Relaxed structures: Ti

In pure Ti, one Ti atom in 27 was replaced by Zn, In or Sn. All runs used one cell of 27 atoms, in which the atoms and the lattice relaxed.

Zn substituting for Ti in Ti (Fm-3m), 1 in 27, relaxed in PBE (VASP):
{"group": "Fm-3m", "cell": {"a": 12.291}, "sites": [["Ti", "24e", 0, 0, 0.3358], ["Ti", "32f", 0.1667, 0.1667, 0.3333], ["Ti", "48h", 0, 0.1677, 0.1677], ["Zn", "4a", 0, 0, 0]]}

In substituting for Ti in Ti (Fm-3m), 1 in 27, relaxed in PBE (VASP):
{"group": "Fm-3m", "cell": {"a": 12.363}, "sites": [["In", "4a", 0, 0, 0], ["Ti", "24e", 0, 0, 0.3368], ["Ti", "32f", 0.1663, 0.1663, 0.3337], ["Ti", "48h", 0, 0.1701, 0.1701]]}

Sn substituting for Ti in Ti (Fm-3m), 1 in 27, relaxed in PBE (VASP):
{"group": "Fm-3m", "cell": {"a": 12.359}, "sites": [["Sn", "4a", 0, 0, 0], ["Ti", "24e", 0, 0, 0.3373], ["Ti", "32f", 0.1663, 0.1663, 0.3337], ["Ti", "48h", 0, 0.1695, 0.1695]]}
